Relaxed structures: NbSi2

The amount of Cr in NbSi2 was varied, by putting it in place of one Nb atom in cells of 27 and 18 atoms. In each cell the atoms and the lattice relaxed.

Cr substituting for Nb in NbSi2 (P6422), 11.1% Cr, relaxed in r2SCAN:
27
Lattice="4.7659 -0.0167 6.5489 -2.3974 4.119 6.5489 -2.3699 -4.1048 6.5499" pbc="T T T"
Nb -1.183 -2.049 4.367
Si 1.145 -0.608 4.374
Si -1.092 0.694 4.356
Si 0.029 1.337 6.501
Si -2.371 -2.803 6.551
Si -0.005 -1.292 6.551
Nb 2.385 -0.02 6.567
Si -2.381 2.813 6.554
Nb 1.209 -2.057 8.714
Si 3.644 -0.663 8.737
Si 1.116 0.648 8.73
Si -1.236 -3.403 8.79
Si -1.145 -0.696 8.78
Nb -1.192 2.055 8.754
Si 1.233 -3.45 10.916
Cr -1.184 -2.054 10.916
Si -3.606 -0.656 10.916
Si 1.098 -0.689 10.908
Si -1.148 0.597 10.926
Nb 1.182 2.047 10.915
Si -0.042 -1.335 13.041
Nb -2.392 0.025 13.118
Nb 2.389 -0.014 13.076
Si -0.002 1.293 13.093
Nb 1.177 -2.064 15.262
Si -1.129 -0.652 15.28
Si 1.138 0.637 15.277

Cr substituting for Nb in NbSi2 (P6422), 11.1% Cr, relaxed in PBEsol:
27
Lattice="4.7423 -0.0142 6.5391 -2.3834 4.0998 6.5391 -2.36 -4.0877 6.54" pbc="T T T"
Si -1.099 0.69 4.35
Nb -1.178 -2.041 4.361
Si 1.145 -0.615 4.367
Si -2.361 -2.784 6.541
Si -0.004 -1.296 6.542
Nb -2.365 0.002 6.52
Si 0.026 1.336 6.491
Si -2.368 2.791 6.543
Nb 2.372 -0.018 6.555
Nb 1.201 -2.047 8.704
Si 3.617 -0.662 8.724
Si 1.12 0.65 8.716
Nb -1.185 2.046 8.739
Si -1.224 -3.39 8.777
Si -1.145 -0.692 8.767
Si 1.219 -3.43 10.899
Cr -1.179 -2.045 10.899
Si -3.581 -0.659 10.899
Si 1.104 -0.686 10.891
Si -1.148 0.605 10.909
Nb 1.178 2.039 10.898
Si -0.038 -1.334 13.021
Nb -2.38 0.023 13.098
Si -0.002 1.297 13.074
Nb 1.172 -2.054 15.24
Si -1.131 -0.652 15.258
Si 1.14 0.64 15.255

Cr substituting for Nb in NbSi2 (P6422), 16.7% Cr, relaxed in r2SCAN:
{"group": "C222", "cell": {"a": 4.716, "b": 8.256, "c": 13.055}, "sites": [["Cr", "2c", 0, 0.5, 0.5], ["Nb", "2b", 0, 0.5, 0], ["Nb", "4k", 0.25, 0.25, 0.3352], ["Nb", "4k", 0.25, 0.25, 0.8304], ["Si", "4g", 0, 0.1599, 0], ["Si", "4h", 0, 0.1582, 0.5], ["Si", "8l", 0.237, 0.0785, 0.1683], ["Si", "8l", 0.2478, 0.0769, 0.661]]}

Cr substituting for Nb in NbSi2 (P6422), 16.7% Cr, relaxed in PBEsol:
{"group": "C222", "cell": {"a": 4.697, "b": 8.211, "c": 13.042}, "sites": [["Cr", "2c", 0, 0.5, 0.5], ["Nb", "2b", 0, 0.5, 0], ["Nb", "4k", 0.25, 0.25, 0.3352], ["Nb", "4k", 0.25, 0.25, 0.8306], ["Si", "4g", 0, 0.161, 0], ["Si", "4h", 0, 0.1597, 0.5], ["Si", "8l", 0.2386, 0.0793, 0.1683], ["Si", "8l", 0.2485, 0.0777, 0.6611]]}
